Orthorhombic LaZrAgN from first principles

The starting structure is a calculated one from the Open Quantum Materials Database.

We optimised the atoms and lattice with plane-wave r2SCAN in VASP, keeping the symmetry. For comparison we relaxed it with PBEsol (VASP) and the machine-learned potential PET-MAD-S 1.6.

Computing times, on virtual CPUs of a shared Intel Xeon server
Method | k-points | One run
r2SCAN (VASP) | 11×9×11 | 3.1 min on 12 CPUs
PBEsol (VASP) | 11×9×11 | 3.5 min on 8 CPUs
SCAN (VASP) | 11×9×11 | 12 min on 4 CPUs
r2SCAN-L (VASP) | 11×9×11 | 26 min on 4 CPUs
PET-MAD-S 1.6 | n/a | under 1 s on 1 CPU
One run is the wall time to compute the 8-atom cell from scratch, at fixed geometry with those k-points, plus any analysis of its bands, orbitals and charges, which differs between methods.

The density of states is a broadened average over interpolated bands, and can be 20% or more from the value at the Fermi level itself.

The crystal is orthorhombic (Cmcm). Its primitive cell in JSON:
{"lattice_angstrom": [[0.0, 0.0, 3.5133], [0.0, -4.552, 0.0], [9.8263, 0.0, 1.7567]], "species": ["N", "N", "Zr", "Zr", "Ag", "Ag", "La", "La"], "fractional": [[0.7091, 0.75, 0.5818], [0.2909, 0.25, 0.4182], [0.2822, 0.75, 0.4357], [0.7178, 0.25, 0.5643], [0.4559, 0.75, 0.0882], [0.5441, 0.25, 0.9118], [0.1091, 0.75, 0.7818], [0.8909, 0.25, 0.2182]]}

Property | Method and value
Formation energy (eV/atom) | r2SCAN gives −1.068, PBEsol gives −1.036, PET-MAD-S 1.6 gives −1.056
Volume per atom (Å³) | r2SCAN gives 19.64, PBEsol gives 18.92, PET-MAD-S 1.6 gives 19.80
Bulk modulus (GPa) | PET-MAD-S 1.6 gives 81
Density of states at E_F (states/eV per atom) | r2SCAN gives 0.53, PBEsol gives 0.65

It has no band gap in r2SCAN.

At 0 K, PET-MAD-S 1.6 finds no imaginary vibration in a supercell of 64 atoms.